Relaxed structures: LiNbO2

Films of LiNbO2 with (11-20) faces were cut to different thicknesses. Each has the bulk's composition, and bare surfaces. Indices refer to the conventional cell of the ordered crystal (R3m). The in-plane lattice was held at the bulk's, and all atoms relaxed.

LiNbO2 (R3m), relaxed in HSE06:
{"group": "R3m", "cell": {"a": 2.884, "c": 15.873}, "sites": [["Li", "3a", 0, 0, 0.0003], ["Nb", "3a", 0, 0, 0.8285], ["O", "3a", 0, 0, 0.4119], ["O", "3a", 0, 0, 0.5778]]}

LiNbO2 (R3m), relaxed in r2SCAN+D3(BJ):
{"group": "R3m", "cell": {"a": 2.884, "c": 15.768}, "sites": [["Li", "3a", 0, 0, 0.9999], ["Nb", "3a", 0, 0, 0.1715], ["O", "3a", 0, 0, 0.4207], ["O", "3a", 0, 0, 0.5893]]}

The (11-20) surface of LiNbO2 (R3m), 5.8 Å film, relaxed in HSE06:
16
Lattice="5.5466 0.003 0 -1.5022 4.7641 0 0 0 17.3271" pbc="T T F"
O 0.067 4.183 6.549
O 4.155 0.417 6.56
Nb 1.81 3.417 6.651
Li 4.806 2.28 6.86
Nb 2.56 0.907 7.844
Li -1.449 4.674 7.751
O 0.855 2.064 7.965
O 3.32 2.854 7.986
O 4.071 0.472 9.341
O 0.104 4.447 9.362
Nb 1.809 3.289 9.483
Li -0.698 2.292 9.577
Li 4.055 4.662 10.467
Nb 2.561 1.035 10.676
O 0.818 1.801 10.778
O 3.404 2.799 10.767

The (11-20) surface of LiNbO2 (R3m), 5.8 Å film, relaxed in PBEsol:
16
Lattice="5.5383 0 0 -1.5026 4.7652 0 0 0 17.3271" pbc="T T F"
O 4.165 0.42 6.557
O 0.048 4.187 6.564
Nb 1.803 3.438 6.654
Li 4.794 2.278 6.809
Li -1.452 4.69 7.79
Nb 2.558 0.894 7.858
O 0.841 2.043 7.942
O 3.33 2.84 7.972
O 4.082 0.458 9.355
O 0.09 4.425 9.385
Li -0.7 2.308 9.537
Nb 1.807 3.277 9.469
Li 4.043 4.66 10.518
Nb 2.554 1.055 10.673
O 0.799 1.804 10.763
O 3.413 2.803 10.77

The (11-20) surface of LiNbO2 (R3m), 5.8 Å film, relaxed in r2SCAN:
16
Lattice="5.5586 -0.0004 0 -1.5084 4.7837 0 0 0 17.3271" pbc="T T F"
O 0.05 4.195 6.544
O 4.179 0.421 6.553
Nb 1.81 3.444 6.644
Li 4.815 2.291 6.832
Nb 2.565 0.903 7.843
Li -1.457 4.702 7.776
O 0.844 2.056 7.954
O 3.34 2.858 7.978
O 4.094 0.466 9.349
O 0.089 4.448 9.373
Nb 1.811 3.295 9.484
Li -0.703 2.31 9.551
Li 4.061 4.682 10.496
Nb 2.565 1.052 10.684
O 0.804 1.803 10.783
O 3.425 2.813 10.774

The (11-20) surface of LiNbO2 (R3m), 5.8 Å film, relaxed in r2SCAN+D3(BJ):
16
Lattice="5.5135 -0.0075 0 -1.5023 4.7643 0 0 0 17.3271" pbc="T T F"
O 4.152 0.417 6.548
O 0.037 4.173 6.54
Nb 1.796 3.419 6.64
Li 4.771 2.279 6.826
Nb 2.544 0.891 7.843
Li -1.457 4.694 7.796
O 0.826 2.041 7.956
O 3.318 2.841 7.983
O 4.069 0.459 9.344
O 0.075 4.423 9.371
Li -0.706 2.312 9.531
Nb 1.793 3.273 9.484
Li 4.02 4.661 10.501
Nb 2.547 1.037 10.687
O 0.788 1.791 10.787
O 3.401 2.799 10.779

The (11-20) surface of LiNbO2 (R3m), 7.2 Å film, relaxed in HSE06:
20
Lattice="5.5466 0.003 0 -1.5022 4.7641 0 0 0 18.7695" pbc="T T F"
O 0.066 4.16 6.54
O 4.181 0.412 6.575
Nb 1.814 3.442 6.624
Li 4.799 2.26 6.774
Nb 2.563 0.888 7.883
O 0.859 2.046 7.945
Li -1.453 4.693 7.864
O 3.337 2.828 7.971
O 4.044 0.488 9.385
Li 4.785 2.346 9.385
Nb 1.833 3.241 9.385
O 0.088 4.459 9.385
O 0.859 2.046 10.825
O 3.337 2.828 10.798
Nb 2.563 0.888 10.886
Li -1.453 4.693 10.906
Li 4.799 2.26 11.996
Nb 1.814 3.442 12.146
O 4.181 0.412 12.195
O 0.066 4.16 12.229

The (11-20) surface of LiNbO2 (R3m), 7.2 Å film, relaxed in PBEsol:
20
Lattice="5.5383 0 0 -1.5026 4.7652 0 0 0 18.7695" pbc="T T F"
O 0.059 4.165 6.546
O 4.178 0.408 6.565
Nb 1.813 3.438 6.62
Li 4.786 2.262 6.758
Nb 2.562 0.877 7.885
O 0.849 2.039 7.94
Li -1.457 4.705 7.882
O 3.337 2.827 7.968
O 4.054 0.484 9.385
Li 4.779 2.355 9.385
Nb 1.828 3.24 9.385
O 0.075 4.453 9.385
O 0.849 2.039 10.829
O 3.337 2.827 10.801
Nb 2.562 0.877 10.885
Li -1.457 4.705 10.887
Li 4.786 2.262 12.011
Nb 1.813 3.438 12.15
O 4.178 0.408 12.205
O 0.059 4.165 12.223

The (11-20) surface of LiNbO2 (R3m), 7.2 Å film, relaxed in r2SCAN:
20
Lattice="5.5586 -0.0004 0 -1.5084 4.7837 0 0 0 18.7695" pbc="T T F"
O 0.054 4.172 6.527
O 4.2 0.412 6.562
Nb 1.816 3.461 6.61
Li 4.808 2.273 6.759
Nb 2.569 0.886 7.876
O 0.849 2.044 7.937
Li -1.461 4.72 7.875
O 3.352 2.837 7.964
O 4.067 0.486 9.385
Li 4.795 2.358 9.385
Nb 1.834 3.249 9.385
O 0.073 4.469 9.385
O 0.849 2.044 10.832
O 3.352 2.837 10.805
Nb 2.569 0.886 10.893
Li -1.461 4.72 10.894
Li 4.808 2.273 12.011
O 4.2 0.412 12.207
Nb 1.816 3.461 12.159
O 0.054 4.172 12.242

The (11-20) surface of LiNbO2 (R3m), 7.2 Å film, relaxed in r2SCAN+D3(BJ):
20
Lattice="5.5135 -0.0075 0 -1.5023 4.7643 0 0 0 18.7695" pbc="T T F"
O 0.042 4.149 6.526
O 4.173 0.409 6.561
Nb 1.802 3.436 6.609
Li 4.766 2.26 6.766
Nb 2.548 0.874 7.877
O 0.832 2.03 7.94
Li -1.462 4.711 7.897
O 3.328 2.822 7.969
O 4.046 0.478 9.385
Li 4.75 2.352 9.385
Nb 1.814 3.23 9.385
O 0.055 4.441 9.385
O 0.832 2.03 10.829
O 3.328 2.822 10.8
Nb 2.548 0.874 10.893
Li -1.462 4.711 10.872
Li 4.766 2.26 12.004
O 4.173 0.409 12.208
Nb 1.802 3.436 12.16
O 0.042 4.149 12.244

The (11-20) surface of LiNbO2 (R3m), 8.7 Å film, relaxed in HSE06:
24
Lattice="5.5466 0.003 0 -1.5022 4.7641 0 0 0 20.2119" pbc="T T F"
O 0.079 4.156 6.536
O 4.183 0.399 6.571
Nb 1.824 3.421 6.632
Li 4.812 2.255 6.817
Li -1.441 4.677 7.816
Nb 2.568 0.887 7.866
O 0.867 2.04 7.944
O 3.339 2.826 7.987
O 4.064 0.469 9.377
Nb 1.822 3.234 9.41
O 0.072 4.441 9.372
Li 4.768 2.394 9.512
Li 5.519 0.012 10.7
Nb 2.574 0.852 10.802
O 0.823 2.059 10.84
O 3.313 2.851 10.835
O 4.09 0.444 12.225
Nb 1.817 3.27 12.346
O 0.116 4.422 12.267
Li -0.69 2.295 12.396
Li 4.06 4.637 13.395
Nb 2.575 1.039 13.58
O 3.432 2.781 13.641
O 0.83 1.774 13.676

The (11-20) surface of LiNbO2 (R3m), 8.7 Å film, relaxed in PBEsol:
24
Lattice="5.5383 0 0 -1.5026 4.7652 0 0 0 20.2119" pbc="T T F"
O 0.068 4.157 6.541
O 4.182 0.398 6.56
Nb 1.821 3.422 6.628
Li 4.797 2.257 6.795
Li -1.448 4.691 7.843
Nb 2.567 0.876 7.867
O 0.857 2.031 7.941
O 3.339 2.823 7.984
O 4.069 0.467 9.376
Nb 1.82 3.232 9.408
O 0.062 4.436 9.375
Li 4.764 2.394 9.494
Li 5.515 0.011 10.718
Nb 2.571 0.85 10.804
O 0.814 2.054 10.837
O 3.318 2.85 10.836
O 4.091 0.44 12.228
Nb 1.816 3.259 12.345
O 0.106 4.413 12.271
Li -0.696 2.309 12.369
Li 4.046 4.639 13.417
Nb 2.572 1.04 13.583
O 0.819 1.775 13.671
O 3.431 2.78 13.652

The (11-20) surface of LiNbO2 (R3m), 8.7 Å film, relaxed in r2SCAN:
24
Lattice="5.5586 -0.0004 0 -1.5084 4.7837 0 0 0 20.2119" pbc="T T F"
O 0.066 4.167 6.521
O 4.203 0.401 6.554
Nb 1.826 3.44 6.615
Li 4.82 2.268 6.794
Li -1.451 4.706 7.831
Nb 2.574 0.885 7.855
O 0.858 2.038 7.934
O 3.354 2.835 7.977
O 4.084 0.468 9.374
Nb 1.825 3.242 9.407
O 0.059 4.451 9.371
Li 4.779 2.401 9.497
Li 5.533 0.01 10.715
Nb 2.579 0.85 10.805
O 0.813 2.06 10.841
O 3.33 2.86 10.838
O 4.109 0.443 12.235
O 0.103 4.43 12.278
Li -0.697 2.314 12.381
Nb 1.82 3.277 12.357
Li 4.066 4.66 13.418
Nb 2.58 1.049 13.597
O 0.82 1.775 13.691
O 3.449 2.793 13.657

The (11-20) surface of LiNbO2 (R3m), 8.7 Å film, relaxed in r2SCAN+D3(BJ):
24
Lattice="5.5135 -0.0075 0 -1.5023 4.7643 0 0 0 20.2119" pbc="T T F"
O 0.052 4.145 6.522
O 4.177 0.398 6.556
Nb 1.811 3.419 6.617
Li 4.777 2.257 6.8
Nb 2.553 0.873 7.858
O 0.839 2.023 7.94
Li -1.454 4.698 7.864
O 3.331 2.819 7.984
O 4.062 0.461 9.374
Nb 1.807 3.223 9.409
O 0.043 4.425 9.372
Li 4.738 2.387 9.492
Li 5.489 0.005 10.72
Nb 2.558 0.841 10.803
O 0.794 2.043 10.84
O 3.311 2.843 10.838
O 4.082 0.437 12.228
Li -0.703 2.316 12.348
O 0.088 4.405 12.272
Nb 1.802 3.256 12.354
Li 4.026 4.639 13.412
Nb 2.562 1.037 13.595
O 0.803 1.762 13.69
O 3.426 2.781 13.656

The (11-20) surface of LiNbO2 (R3m), 10.1 Å film, relaxed in HSE06:
28
Lattice="5.5466 0.003 0 -1.5022 4.7641 0 0 0 21.6542" pbc="T T F"
O 0.085 4.15 6.532
O 4.193 0.395 6.575
Nb 1.831 3.422 6.627
Li 4.815 2.249 6.797
Li -1.439 4.678 7.848
Nb 2.574 0.88 7.872
O 0.87 2.035 7.939
O 3.347 2.819 7.982
O 4.067 0.464 9.39
Nb 1.828 3.232 9.395
O 0.078 4.433 9.371
Li 4.769 2.382 9.45
Li 5.511 0.035 10.827
Nb 2.565 0.843 10.827
O 0.817 2.047 10.827
O 3.326 2.83 10.827
Li 4.769 2.382 12.204
O 4.067 0.464 12.264
Nb 1.828 3.232 12.26
O 0.078 4.433 12.283
O 0.87 2.035 13.716
O 3.347 2.819 13.672
Nb 2.574 0.88 13.782
Li -1.439 4.678 13.807
Li 4.815 2.249 14.857
Nb 1.831 3.422 15.027
O 4.193 0.395 15.079
O 0.085 4.15 15.122

The (11-20) surface of LiNbO2 (R3m), 10.1 Å film, relaxed in PBEsol:
28
Lattice="5.5383 0 0 -1.5026 4.7652 0 0 0 21.6542" pbc="T T F"
O 0.073 4.152 6.538
O 4.19 0.394 6.563
Nb 1.826 3.422 6.623
Li 4.801 2.251 6.779
Nb 2.571 0.868 7.872
O 0.86 2.026 7.936
Li -1.446 4.692 7.87
O 3.345 2.816 7.978
O 4.073 0.462 9.387
Li 4.766 2.383 9.443
Nb 1.825 3.231 9.393
O 0.067 4.428 9.375
Li 5.51 0.03 10.827
Nb 2.565 0.843 10.827
O 0.81 2.044 10.827
O 3.329 2.832 10.827
Li 4.766 2.383 12.211
O 4.073 0.462 12.267
Nb 1.825 3.231 12.261
O 0.067 4.428 12.279
O 0.86 2.026 13.719
O 3.345 2.816 13.676
Nb 2.571 0.868 13.782
Li -1.446 4.692 13.784
Li 4.801 2.251 14.875
Nb 1.826 3.422 15.031
O 4.19 0.394 15.091
O 0.073 4.152 15.116

The (11-20) surface of LiNbO2 (R3m), 10.1 Å film, relaxed in r2SCAN:
28
Lattice="5.5586 -0.0004 0 -1.5084 4.7837 0 0 0 21.6542" pbc="T T F"
O 0.072 4.161 6.514
O 4.212 0.398 6.556
Nb 1.831 3.441 6.607
Li 4.823 2.263 6.774
Nb 2.579 0.878 7.858
O 0.861 2.033 7.926
Li -1.45 4.707 7.856
O 3.361 2.828 7.969
O 4.087 0.464 9.384
Li 4.781 2.39 9.442
Nb 1.83 3.241 9.388
O 0.065 4.444 9.367
Li 5.527 0.031 10.827
Nb 2.572 0.843 10.827
O 0.807 2.048 10.827
O 3.343 2.841 10.827
Li 4.781 2.39 12.212
O 4.087 0.464 12.271
Nb 1.83 3.241 12.266
O 0.065 4.444 12.287
O 0.861 2.033 13.728
O 3.361 2.828 13.685
Nb 2.579 0.878 13.797
Li -1.45 4.707 13.798
Li 4.823 2.263 14.88
Nb 1.831 3.441 15.048
O 4.212 0.398 15.098
O 0.072 4.161 15.14

The (11-20) surface of LiNbO2 (R3m), 10.1 Å film, relaxed in r2SCAN+D3(BJ):
28
Lattice="5.5135 -0.0075 0 -1.5023 4.7643 0 0 0 21.6542" pbc="T T F"
O 0.058 4.139 6.518
O 4.186 0.395 6.56
Nb 1.817 3.419 6.611
Li 4.782 2.253 6.787
Nb 2.558 0.866 7.863
O 0.843 2.018 7.934
Li -1.452 4.699 7.892
O 3.338 2.812 7.979
O 4.065 0.456 9.386
Li 4.739 2.377 9.449
Nb 1.811 3.222 9.392
O 0.047 4.418 9.371
Li 5.483 0.023 10.827
Nb 2.551 0.834 10.827
O 0.789 2.033 10.827
O 3.321 2.826 10.827
Li 4.739 2.377 12.206
O 4.065 0.456 12.268
Nb 1.811 3.222 12.262
O 0.047 4.418 12.283
O 0.843 2.018 13.721
O 3.338 2.812 13.675
Nb 2.558 0.866 13.791
Li -1.452 4.699 13.762
Li 4.782 2.253 14.868
Nb 1.817 3.419 15.043
O 4.186 0.395 15.094
O 0.058 4.139 15.137
